LuVHg (I4mm)

This crystal was derived from ScVHg (I4mm; itself made from Hf2Zn by substitution) by replacing Sc by Lu.

The geometry is from PBEsol (VASP, 500 eV cutoff) under symmetry constraints. Single-point runs followed with r2SCAN (VASP). Values from the machine-learned potential PET-OMat-S follow a separate relaxation.

Computing times, on virtual CPUs of a shared server
Method | k-points | One run
PBEsol (VASP) | 13×13×13 | 4.2 min on 2 CPUs
r2SCAN (VASP) | 13×13×13 | 6.1 min on 6 CPUs
PET-OMat-S | n/a | under 1 s on 1 CPU
One run is the wall time to compute the 3-atom cell from scratch, at fixed geometry with those k-points, plus any analysis of its bands, orbitals and charges, which differs between methods.

The cell's proportions changed by 57% as it relaxed. The density of states is a broadened average over interpolated bands, and can be 20% or more from the value at the Fermi level itself. The Fermi velocity is from interpolated bands, which at times puts it 10 to 20% too low. Bulk LuVHg was computed with parallel spins. At its relaxed geometry under PBEsol, the lower of two antiparallel starts ends about 235 meV per magnetic atom lower, so the moment, gap and stability given are not the ground state's.

The crystal is tetragonal (I4mm). Its primitive cell in POSCAR format:
LuVHg
1.0
0 -3.5861 0
-3.5861 0 0
1.7931 -1.7931 -4.7541
Lu V Hg
1 1 1
Direct
0.3297 0.6703 0.3406
0.6617 0.3383 0.6766
0.0086 0.9914 0.9828

At 0 K, PET-OMat-S finds no imaginary vibration in a supercell of 24 atoms. In PBEsol it is unstable against its elements.

Property | Method and value
Formation energy (eV/atom) | PBEsol gives 0.097, PET-OMat-S gives 0.118
Spin moment per atom (μB) | PBEsol gives 1.12, r2SCAN gives 1.33
Volume per atom (Å³) | PBEsol gives 20.38, PET-OMat-S gives 21.43
Bulk modulus (GPa) | PET-OMat-S gives 73
Density of states at E_F (states/eV per atom) | PBEsol gives 0.99, r2SCAN gives 0.38
Mean Fermi velocity (10⁵ m/s) | PBEsol gives 2.1, r2SCAN gives 3.2

It has no band gap in PBEsol, and the states at the Fermi level are mainly V d. Local-orbital PBEsol in the program SIESTA disagrees on the formation energy, giving −0.161 eV/atom.